Relaxed structures: TiAu2

The amount of Mg in TiAu2 was varied, by putting it in place of one Ti atom in cells of 27 and 15 atoms. In each cell the atoms and the lattice relaxed.

TiAu2 (I4/mmm), spin-polarized, relaxed in N12 (VASP):
{"group": "I4/mmm", "cell": {"a": 3.42, "c": 8.527}, "sites": [["Au", "4e", 0, 0, 0.3354], ["Ti", "2a", 0, 0, 0]]}

TiAu2 (I4/mmm), spin-polarized, relaxed in HSE06 (our DFT code):
{"group": "I4/mmm", "cell": {"a": 3.429, "c": 8.661}, "sites": [["Au", "4e", 0, 0, 0.3361], ["Ti", "2a", 0, 0, 0]]}

Mg substituting for Ti in TiAu2 (I4/mmm), 11.1% Mg, spin-polarized, relaxed in r2SCAN (our DFT code):
{"group": "I4/mmm", "cell": {"a": 10.319, "c": 8.565}, "sites": [["Au", "4e", 0, 0, 0.3363], ["Au", "16m", 0.1676, 0.1676, 0.1635], ["Au", "16n", 0, 0.3337, 0.3357], ["Mg", "2a", 0, 0, 0], ["Ti", "8h", 0.1652, 0.1652, 0.5], ["Ti", "8i", 0, 0.3314, 0]]}

Mg substituting for Ti in TiAu2 (I4/mmm), 11.1% Mg, spin-polarized, relaxed in PBEsol (our DFT code):
{"group": "I4/mmm", "cell": {"a": 10.255, "c": 8.469}, "sites": [["Au", "4e", 0, 0, 0.3371], ["Au", "16m", 0.1681, 0.1681, 0.1644], ["Au", "16n", 0, 0.3326, 0.3352], ["Mg", "2a", 0, 0, 0], ["Ti", "8h", 0.1664, 0.1664, 0.5], ["Ti", "8i", 0, 0.3314, 0]]}

Mg substituting for Ti in TiAu2 (I4/mmm), 11.1% Mg, spin-polarized, relaxed in N12 (VASP) (doubtful):
{"group": "I4/mmm", "cell": {"a": 10.263, "c": 8.548}, "sites": [["Au", "4e", 0, 0, 0.3379], ["Au", "16m", 0.1677, 0.1677, 0.164], ["Au", "16n", 0, 0.3327, 0.3358], ["Mg", "2a", 0, 0, 0], ["Ti", "8h", 0.1667, 0.1667, 0.5], ["Ti", "8i", 0, 0.3316, 0]]}

Mg substituting for Ti in TiAu2 (I4/mmm), 11.1% Mg, spin-polarized, relaxed in r2SCAN+D3(BJ)-ATM (our DFT code):
{"group": "I4/mmm", "cell": {"a": 10.284, "c": 8.55}, "sites": [["Au", "4e", 0, 0, 0.3363], ["Au", "16m", 0.1675, 0.1675, 0.1635], ["Au", "16n", 0, 0.3336, 0.3358], ["Mg", "2a", 0, 0, 0], ["Ti", "8h", 0.1652, 0.1652, 0.5], ["Ti", "8i", 0, 0.3315, 0]]}

Mg substituting for Ti in TiAu2 (I4/mmm), 20% Mg, spin-polarized, relaxed in r2SCAN (our DFT code):
{"group": "I4/m", "cell": {"a": 7.71, "c": 8.538}, "sites": [["Au", "4e", 0, 0, 0.3378], ["Au", "16i", 0.1052, 0.3058, 0.1637], ["Mg", "2a", 0, 0, 0], ["Ti", "8h", 0.1053, 0.3024, 0.5]]}

Mg substituting for Ti in TiAu2 (I4/mmm), 20% Mg, spin-polarized, relaxed in PBEsol (our DFT code):
{"group": "I4/m", "cell": {"a": 7.651, "c": 8.485}, "sites": [["Au", "4e", 0, 0, 0.3375], ["Au", "16i", 0.1052, 0.3059, 0.1641], ["Mg", "2a", 0, 0, 0], ["Ti", "8h", 0.1052, 0.3022, 0.5]]}

Mg substituting for Ti in TiAu2 (I4/mmm), 20% Mg, spin-polarized, relaxed in N12 (VASP):
{"group": "I4/m", "cell": {"a": 7.653, "c": 8.571}, "sites": [["Au", "4e", 0, 0, 0.338], ["Au", "16i", 0.1043, 0.3048, 0.1637], ["Mg", "2a", 0, 0, 0], ["Ti", "8h", 0.1048, 0.302, 0.5]]}

Mg substituting for Ti in TiAu2 (I4/mmm), 20% Mg, spin-polarized, relaxed in r2SCAN+D3(BJ)-ATM (our DFT code):
{"group": "I4/m", "cell": {"a": 7.683, "c": 8.524}, "sites": [["Au", "4e", 0, 0, 0.3378], ["Au", "16i", 0.1049, 0.3055, 0.1637], ["Mg", "2a", 0, 0, 0], ["Ti", "8h", 0.1052, 0.3023, 0.5]]}
